Computed properties of W3Cr5 (Cmm2)

This crystal was derived from W3Mo5 (Cmm2; itself made from Mo by substitution) by replacing Mo by Cr.

How was it computed?
We optimised the atoms and lattice with plane-wave r2SCAN in VASP, keeping the symmetry. We then ran LDA (GPAW) on the result. For comparison we relaxed it with PBEsol (VASP) and the machine-learned potential PET-OMat-S.

Computing times, on virtual CPUs of a shared Intel Xeon server
Method | k-points | One run
r2SCAN (VASP) | 14×14×2 | not given
r2SCAN (GPAW) | 14×14×2 | 6.5 min on 8 CPUs
PBEsol (VASP) | 14×14×2 | not given
LDA (GPAW) | 14×14×2 | 5.6 min on 4 CPUs
PET-OMat-S | n/a | under 1 s on 1 CPU
One run is the wall time to compute the 8-atom cell from scratch, at fixed geometry with those k-points, plus any analysis of its bands, orbitals and charges, which differs between methods.

The properties listed below are for a state with no moment on Cr. The density of states is a broadened average over interpolated bands, and can be 20% or more from the value at the Fermi level itself.

What does the calculation predict?
Property | Method and value
Formation energy (eV/atom) | r2SCAN gives 0.310, PBEsol gives 0.130, PET-OMat-S gives 0.115
Volume per atom (Å³) | r2SCAN gives 13.23, PBEsol gives 13.07, PET-OMat-S gives 13.53
Bulk modulus (GPa) | PET-OMat-S gives 239
Density of states at E_F (states/eV per atom) | r2SCAN gives 0.62, PBEsol gives 0.70, LDA gives 0.73

It has no band gap in r2SCAN, and the states at the Fermi level are mainly Cr d.

What is known of its stability?
At 0 K, PET-OMat-S finds no imaginary vibration at the zone centre. In r2SCAN it is unstable against its elements.

Where are the atoms?
The crystal is orthorhombic (Cmm2). Its primitive cell in extended XYZ format, in Å:
8
Lattice="1.502 2.1457 0 1.502 -2.1457 0 0 0 -16.4213" pbc="T T T"
Cr 0 0 -0.246
Cr 1.502 0 -10.076
Cr 0 0 -8.223
Cr 0 0 -3.972
Cr 1.502 0 -2.111
W 1.502 0 -14.547
W 0 0 -12.207
W 1.502 0 -6.093